Relaxed structures: Sr2IrPtGa4

In Sr2IrPtGa4, a fraction x of the Pt atoms was replaced by Ni. Every composition used one cell of 16 atoms with 2 of these sites, and the atoms and the lattice relaxed.

Sr2IrPtGa4 (Pm), relaxed in r2SCAN (VASP):
{"group": "Pm", "cell": {"a": 4.159, "b": 7.369, "c": 6.001, "beta": 110.19}, "sites": [["Ga", "2c", 0.2745, 0.1894, 0.5491], ["Ga", "2c", 0.6178, 0.303, 0.2353], ["Ir", "1a", 0.7283, 0, 0.4561], ["Pt", "1b", 0.1651, 0.5, 0.3309], ["Sr", "1a", 0.001, 0, 0.0012], ["Sr", "1b", 0.8909, 0.5, 0.783]]}

Sr2IrPtGa4 (Pm), relaxed in PBEsol (GPAW):
{"group": "Pm", "cell": {"a": 4.121, "b": 7.385, "c": 5.908, "beta": 110.38}, "sites": [["Ga", "2c", 0.2791, 0.191, 0.5581], ["Ga", "2c", 0.6132, 0.3017, 0.2264], ["Ir", "1a", 0.7275, 0, 0.4545], ["Pt", "1b", 0.1657, 0.5, 0.3319], ["Sr", "1a", 0.002, 0, 0.004], ["Sr", "1b", 0.8902, 0.5, 0.7806]]}

Sr4Ir2NiPtGa8 (Cm), relaxed in PBEsol (GPAW):
{"group": "Cm", "cell": {"a": 8.216, "b": 14.559, "c": 5.901, "beta": 110.42}, "sites": [["Ga", "4b", 0.11, 0.1548, 0.4431], ["Ga", "4b", 0.1134, 0.3507, 0.4513], ["Ga", "4b", 0.4327, 0.4048, 0.7687], ["Ga", "4b", 0.4523, 0.0952, 0.7707], ["Ir", "4b", 0.3863, 0.2496, 0.5455], ["Ni", "2a", 0.1673, 0.5, 0.6689], ["Pt", "2a", 0.1671, 0, 0.6697], ["Sr", "2a", 0.3024, 0.5, 0.2114], ["Sr", "2a", 0.3052, 0, 0.219], ["Sr", "4b", 0.2494, 0.2471, 0.9962]]}

Sr2IrNiGa4 (Pm), relaxed in r2SCAN (VASP):
{"group": "Pm", "cell": {"a": 4.11, "b": 7.208, "c": 5.977, "beta": 110.06}, "sites": [["Ga", "2c", 0.2673, 0.2007, 0.5345], ["Ga", "2c", 0.6227, 0.3181, 0.2456], ["Ir", "1a", 0.728, 0, 0.4558], ["Ni", "1b", 0.1645, 0.5, 0.3297], ["Sr", "1a", 0.0003, 0, 0.9994], ["Sr", "1b", 0.8971, 0.5, 0.7948]]}

Sr2IrNiGa4 (Pm), relaxed in PBEsol (GPAW):
{"group": "Pm", "cell": {"a": 4.088, "b": 7.215, "c": 5.876, "beta": 110.25}, "sites": [["Ga", "2c", 0.2719, 0.2014, 0.5441], ["Ga", "2c", 0.6185, 0.3162, 0.2368], ["Ir", "1a", 0.7272, 0, 0.4545], ["Ni", "1b", 0.1646, 0.5, 0.3298], ["Sr", "1a", 0.0022, 0, 0.0023], ["Sr", "1b", 0.8953, 0.5, 0.7915]]}
